Relaxed structures: Pb7S4Se3

One point defect at a time was put into Pb7S4Se3: Se vacancy (site 2 of 3); Pb vacancy (site 6 of 7). The perfect cell has 42 atoms. Its lattice was held, and the atoms relaxed.

A neutral Se vacancy (site 2 of 3) in Pb7S4Se3 (Cm), 42-atom cell, relaxed in r2SCAN:
41
Lattice="-6.4261 -3.7101 -0.0008 6.427 -3.7116 0.0004 2.1443 1.238 24.4847" pbc="T T T"
Pb -2.142 -3.709 0.031
Pb 2.143 -3.712 0.031
Pb -0.001 -0.001 0.031
S -2.138 -1.235 1.747
S -0.002 -4.945 1.751
S 2.143 -1.241 1.752
Pb -4.286 -2.474 3.45
Pb -0.001 -2.474 3.448
Pb 4.284 -2.475 3.449
S -2.143 -3.713 5.172
S 2.14 -3.711 5.172
S 0.007 0.004 5.173
Pb 0 -4.949 6.846
Pb 2.141 -1.237 6.847
Pb -2.144 -1.238 6.895
Se -4.31 -2.488 8.724
Se 0.029 -2.488 8.72
Se 4.287 -2.442 8.721
Pb 2.215 -3.752 10.53
Pb -2.141 -3.627 10.53
Pb -0.076 -0.044 10.535
Se 0.004 -4.95 12.284
Se 2.142 -1.233 12.284
Pb 4.286 -2.557 14.022
Pb -4.207 -2.429 14.018
Pb -0.07 -2.431 14.022
S -2.14 -3.747 15.721
S 2.111 -3.692 15.721
S 0.033 0.019 15.716
Pb 0.004 -4.946 17.427
Pb -2.138 -1.235 17.432
Pb 2.145 -1.235 17.428
Se -4.279 -2.471 19.265
Se -0.002 -2.47 19.266
Se 4.287 -2.479 19.267
Pb -2.139 -3.71 21.1
Pb 2.144 -3.709 21.1
Pb 0.004 0.002 21.098
S 0.002 -4.944 22.813
S -2.142 -1.237 22.809
S 2.146 -1.237 22.813

A neutral Se vacancy (site 2 of 3) in Pb7S4Se3 (Cm), 42-atom cell, relaxed in PBEsol:
41
Lattice="-6.347 -3.6645 -0.0013 6.3493 -3.6684 0.0006 2.1193 1.2236 24.1847" pbc="T T T"
Pb -2.116 -3.664 0.034
Pb 2.118 -3.669 0.035
Pb 0 0 0.035
S -0.001 -4.886 1.728
S -2.111 -1.219 1.726
S 2.117 -1.227 1.728
Pb -4.233 -2.444 3.406
Pb 0 -2.444 3.407
Pb 4.233 -2.446 3.408
S -2.115 -3.664 5.105
S 2.119 -3.668 5.106
S 0.005 0.003 5.108
Pb 0.002 -4.889 6.755
Pb -2.118 -1.223 6.811
Pb 2.116 -1.222 6.755
Se -4.266 -2.463 8.619
Se 0.04 -2.462 8.612
Se 4.237 -2.403 8.613
Pb 2.195 -3.709 10.405
Pb -2.112 -3.577 10.404
Pb -0.082 -0.047 10.409
Se 0.006 -4.892 12.128
Se 2.116 -1.217 12.129
Pb 4.234 -2.522 13.855
Pb -4.157 -2.4 13.851
Pb -0.065 -2.405 13.854
S -2.114 -3.711 15.522
S 2.079 -3.644 15.523
S 0.04 0.023 15.515
Pb 0.005 -4.887 17.22
Pb -2.11 -1.218 17.207
Pb 2.119 -1.22 17.22
Se 4.236 -2.451 19.028
Se -4.224 -2.439 19.024
Se -0.003 -2.439 19.028
Pb -2.111 -3.666 20.85
Pb 0.007 0.004 20.849
Pb 2.119 -3.664 20.85
S 0.004 -4.883 22.533
S -2.115 -1.221 22.529
S 2.123 -1.223 22.534

A neutral Pb vacancy (site 6 of 7) in Pb7S4Se3 (Cm), 42-atom cell, relaxed in r2SCAN:
41
Lattice="-6.4261 -3.7101 -0.0008 6.427 -3.7116 0.0004 2.1443 1.238 24.4847" pbc="T T T"
Pb -2.14 -3.691 0.09
Pb 2.161 -3.719 0.09
Pb -0.009 -0.005 0.089
S -2.142 -1.237 1.609
S 0.01 -4.95 1.768
S 2.145 -1.228 1.769
Pb -4.27 -2.465 3.534
Pb -0.002 -2.46 3.533
Pb 4.296 -2.483 3.534
S -2.129 -3.871 5.109
S 2.01 -3.62 5.11
S 0.137 0.079 5.103
Pb 0.002 -4.939 6.793
Pb 2.15 -1.241 6.793
Se -4.33 -2.5 8.683
Se 0.047 -2.507 8.676
Se 4.28 -2.417 8.676
Pb -2.145 -3.715 10.333
Pb 2.137 -3.712 10.333
Pb -0.002 -0.001 10.329
Se -0.002 -4.953 12.275
Se 2.137 -1.237 12.275
Se -2.14 -1.235 12.365
Pb -4.284 -2.474 14.041
Pb -0.014 -2.474 14.04
Pb 4.277 -2.487 14.04
S -2.144 -3.695 15.813
S 2.155 -3.721 15.813
S -0.007 -0.004 15.81
Pb -0.004 -4.947 17.471
Pb -2.142 -1.237 17.459
Pb 2.14 -1.242 17.472
Se -4.28 -2.471 19.308
Se 0.003 -2.477 19.31
Se 4.284 -2.471 19.311
Pb -2.139 -3.712 21.144
Pb 2.142 -3.708 21.144
Pb -0.002 -0.001 21.154
S 0.005 -4.964 22.811
S -2.125 -1.227 22.816
S 2.131 -1.225 22.811

A neutral Pb vacancy (site 6 of 7) in Pb7S4Se3 (Cm), 42-atom cell, relaxed in PBEsol:
41
Lattice="-6.347 -3.6645 -0.0013 6.3493 -3.6684 0.0006 2.1193 1.2236 24.1847" pbc="T T T"
Pb -2.112 -3.659 0.096
Pb 2.125 -3.668 0.097
Pb 0 0 0.097
S -2.114 -1.221 1.628
S 0.01 -4.89 1.744
S 2.12 -1.214 1.745
Pb 4.241 -2.469 3.49
Pb -4.202 -2.426 3.495
Pb -0.016 -2.426 3.489
S -2.102 -3.799 5.047
S 2.009 -3.59 5.048
S 0.116 0.067 5.042
Pb 0.003 -4.882 6.714
Pb 2.122 -1.225 6.714
Se 0.041 -2.474 8.545
Se 4.227 -2.396 8.546
Se -4.272 -2.466 8.555
Pb -2.116 -3.666 10.214
Pb 2.116 -3.668 10.215
Pb -0.007 -0.004 10.207
Se 0.001 -4.894 12.109
Se 2.111 -1.22 12.11
Se -2.115 -1.221 12.182
Pb 4.227 -2.455 13.873
Pb -4.23 -2.442 13.873
Pb -0.01 -2.445 13.873
S -2.116 -3.658 15.604
S 2.123 -3.672 15.605
S -0.001 0 15.605
Pb -2.111 -1.219 17.246
Pb -0.002 -4.888 17.255
Pb 2.115 -1.226 17.256
Se -4.228 -2.441 19.071
Se 0.001 -2.439 19.073
Se 4.238 -2.448 19.073
Pb -2.11 -3.665 20.895
Pb 2.12 -3.663 20.895
Pb -0.002 -0.001 20.902
S 0.007 -4.893 22.544
S -2.107 -1.216 22.546
S 2.116 -1.216 22.544
